Relaxed structures: KEuSiS4

In KEuSiS4, one Si atom in 4 was replaced by Al, Ga or Sb. All runs used one cell of 28 atoms, in which the atoms and the lattice relaxed.

Al substituting for Si in KEuSiS4 (P21/m), 1 in 4, spin-polarized, relaxed in PBEsol:
28
Lattice="-6.8043 5.8109 -0.0224 -6.8043 -5.8109 -0.0224 4.355 0 8.6529" pbc="T T T"
Eu -8.678 1.398 0.479
Eu -1.874 1.507 0.501
S -7.832 4.358 0.475
S -7.574 -1.453 0.616
Si -5.439 -4.359 1.545
Si -5.439 1.454 1.545
S -3.974 -2.852 1.941
S -10.777 -0.083 1.884
S -3.974 -0.054 1.941
S -3.972 2.988 1.907
S -7.079 1.532 2.835
S -0.275 1.374 2.857
K -6.498 -1.453 3.659
K -6.151 4.358 3.978
K -2.918 -4.309 4.766
K -2.918 1.404 4.766
S -1.909 -1.453 5.715
S -2.25 4.358 5.79
S -5.457 -2.576 6.56
S -5.457 -0.33 6.56
S 1.568 0.227 6.732
S -5.236 2.679 6.71
Si -3.945 4.358 7.042
Al -3.538 -1.453 7.112
S -1.578 -4.366 8.138
Eu -0.421 -1.453 8.139
S -1.578 1.46 8.138
Eu -7.572 -1.453 8.207

Ga substituting for Si in KEuSiS4 (P21/m), 1 in 4, spin-polarized, relaxed in PBEsol:
28
Lattice="-6.8098 5.8095 -0.0266 -6.8098 -5.8095 -0.0266 4.3639 0 8.6553" pbc="T T T"
Eu -8.687 1.391 0.463
Eu -1.877 1.514 0.489
S -7.845 4.357 0.468
S -7.584 -1.452 0.64
Si -5.446 -4.355 1.54
Si -5.446 1.45 1.54
S -3.975 -2.851 1.936
S -10.789 -0.081 1.876
S -3.975 -0.053 1.936
S -3.98 2.986 1.903
S -7.088 1.527 2.827
S -0.279 1.378 2.853
K -6.483 -1.452 3.678
K -6.134 4.357 3.965
K -2.925 -4.308 4.767
K -2.925 1.403 4.767
S -1.889 -1.452 5.685
S -2.248 4.357 5.788
S -5.47 -2.573 6.567
S -5.47 -0.332 6.567
S 1.572 0.225 6.729
S -5.238 2.68 6.702
Si -3.947 4.357 7.037
Ga -3.498 -1.452 7.12
S -1.573 -4.359 8.135
Eu -0.416 -1.452 8.137
S -1.573 1.454 8.135
Eu -7.581 -1.452 8.205

Sb substituting for Si in KEuSiS4 (P21/m), 1 in 4, spin-polarized, relaxed in PBEsol:
28
Lattice="-6.5593 6.465 0.07 -6.5593 -6.465 0.07 4.0813 0 8.2336" pbc="T T T"
Eu -1.887 1.467 0.499
Eu -8.447 1.765 0.569
S -7.422 4.849 0.632
S -7.246 -1.616 0.792
Si -5.178 -4.85 1.539
Si -5.178 1.618 1.539
S -3.817 3.235 1.817
S -3.88 -3.198 1.928
S -10.377 -0.003 1.887
S -3.88 -0.034 1.928
S -0.253 1.561 2.793
S -6.812 1.672 2.863
K -5.973 4.849 3.621
K -6.186 -1.616 3.703
K -2.882 -4.931 4.671
K -2.882 1.699 4.671
S -2.003 -1.616 5.408
S -2.233 4.849 5.507
S 1.351 0.014 6.41
S -5.332 -3.403 6.491
S -5.332 0.17 6.491
S -5.208 3.218 6.48
Sb -3.849 -1.616 6.804
Si -3.883 4.849 6.804
S -1.718 -4.822 7.737
S -1.718 1.59 7.737
Eu -7.244 -1.616 7.935
Eu -0.493 -1.616 7.904
